Tetragonal WCoNi2Al4 from first principles

WCoNi2Al4 was built from TiCoNi2Al4 (P4/mmm; itself made from NiAl by substitution) by replacing Ti by W.

How was it computed?
Structure relaxed by r2SCAN in the program VASP. Also run on that structure: the hybrid HSE06 (VASP). Relaxed separately: PBEsol (Quantum ESPRESSO).

Computing times, on virtual CPUs of a shared Intel Xeon server
Method | k-points | One run
r2SCAN (VASP) | 9×9×6 | not given
r2SCAN (GPAW) | 9×9×6 | 5.9 min on 8 CPUs
PBEsol (Quantum ESPRESSO) | 9×9×6 | not given
r2SCAN+SOC (VASP) | 9×9×6 | not given
LAK (VASP) | 9×9×6 | not given
MS-B86bl (VASP) | 9×9×6 | not given
HSE06 (VASP) | 8×8×6 | not given
HSEsol (VASP) | 8×8×6 | not given
PBEsol+DMFT (w2dynamics) | 10×10×6 | not given
One run is the wall time to compute the 8-atom cell from scratch, at fixed geometry with those k-points, plus any analysis of its bands, orbitals and charges, which differs between methods. HSE06 (VASP) takes its exact exchange from every second k-point along each axis. HSEsol (VASP) takes its exact exchange from every second k-point along each axis. DMFT's k-points and times are for primitive cells, which can have fewer atoms, and one run covers its bands and all the iterations of its loop.

r2SCAN tends to overstate a metal's moments. HSE06 tends to make a metal's bands too wide and its moments too large, so a GGA is often nearer to measurement. The density of states is a broadened average over interpolated bands, and can be 20% or more from the value at the Fermi level itself. The spins were started parallel, and another order may lie lower.

Where are the atoms?
{"space_group": "P4/mmm (No. 123)", "abc_angstrom": [3.872, 3.872, 6.784], "angles": [90, 90, 90], "sites": [["Al", "4i", 0, 0.5, 0.272], ["W", "1c", 0.5, 0.5, 0], ["Co", "1a", 0, 0, 0], ["Ni", "1b", 0, 0, 0.5], ["Ni", "1d", 0.5, 0.5, 0.5]]}

What does the calculation predict?
Formation energy (eV/atom): r2SCAN gives −0.365, PBEsol gives −0.336
Spin moment per atom (μB): r2SCAN gives 0.21, HSE06 gives 0.23, PBEsol gives 0.10
Volume per atom (Å³): r2SCAN gives 12.72, PBEsol gives 12.59
Density of states at E_F (states/eV per atom): r2SCAN gives 0.36, HSE06 gives 0.20, PBEsol gives 0.64

It has no band gap in r2SCAN, and the states at the Fermi level are mainly Co d, Ni d and W d. It has none in HSE06 or HSEsol either. The force field EAM has no result, as it relaxes the crystal to another structure. Dynamical mean-field theory (PBEsol+DMFT in w2dynamics; U = 7.3 eV and J = 0.88 eV on Co d; U = 8.5 eV and J = 0.93 eV on Ni d) describes the paramagnet at 600 K. Such results depend on U and J. The paramagnet is a Fermi liquid. It has a mass enhancement of 1.4 and no large unscreened d moment.

What is known of its stability?
At 0 K, the machine-learned potential PET-OMat-S finds it unstable, with imaginary vibration in a supercell of 64 atoms (down to 52i cm⁻¹).